Pb8Mg2S4Te3Se3 (Pm)

Pb8Mg2S4Te3Se3 was modelled from Pb4HgS2Te3 (R3m; itself made from PbTe by substitution) by replacing Hg by Mg, then replacing 50% of the Te by Se in an ordered pattern.

Method
We optimised the atoms and lattice with plane-wave LDA in VASP, keeping the symmetry. We then ran the hybrid HSE06@PBE (GPAW) on the result.

Computing times, on virtual CPUs of a shared server
Method | k-points | One run
LDA (VASP) | 5×3×1 | not given
HSE06@PBE (GPAW) | 3×2×1 | 2.1 min on 6 CPUs
One run is the wall time to compute the 20-atom cell from scratch, at fixed geometry with those k-points, plus any analysis of its bands, orbitals and charges, which differs between methods.

The HSE06@PBE k-mesh misses a band edge, which was reached by a step of 0.46 eV along the LDA bands. Spin-orbit coupling is left out of the properties listed below, though the crystal holds Pb and Te. The formation energy's elemental references include the S8 molecule.

Structure
The crystal is monoclinic (Pm). Its primitive cell in POSCAR format:
Pb8Mg2S4Te3Se3
1.0
-2.0896 -3.6194 0
-6.379 3.6829 0.0196
2.1678 -1.2516 -17.2542
S Se Te Mg Pb
4 3 3 2 8
Direct
0 0.0027 0.0057
0.5 0.507 0.0148
0 0.7967 0.3798
0.5 0.2613 0.3794
0.5 0.9163 0.2136
0 0.1966 0.5893
0 0.5997 0.8028
0 0.4106 0.2212
0.5 0.6796 0.5833
0.5 0.0989 0.8083
0 0.0814 0.3058
0.5 0.6523 0.3024
0 0.7123 0.108
0.5 0.2046 0.1035
0.5 0.0062 0.4853
0 0.4676 0.471
0 0.8916 0.6945
0.5 0.3988 0.6991
0 0.3191 0.9182
0.5 0.7968 0.914

Properties
Property | Method and value
Band gap (eV) | LDA gives 0.11, HSE06@PBE gives 0.51
Formation energy (eV/atom) | LDA gives −0.617
Volume per atom (Å³) | LDA gives 26.55

The machine-learned potential MACE-MPA-0 disagrees on the volume per atom, giving 29.06 Å³. mBJ in the program VASP has no result, as it failed a test of convergence.

Stability
At 0 K, the machine-learned potential MACE-MPA-0 finds no imaginary vibration in a supercell of 40 atoms. Its LDA energy of mixing from Pb4MgS2Te3 and Pb4MgS2Se3 in the R3m structure is +10 meV/atom.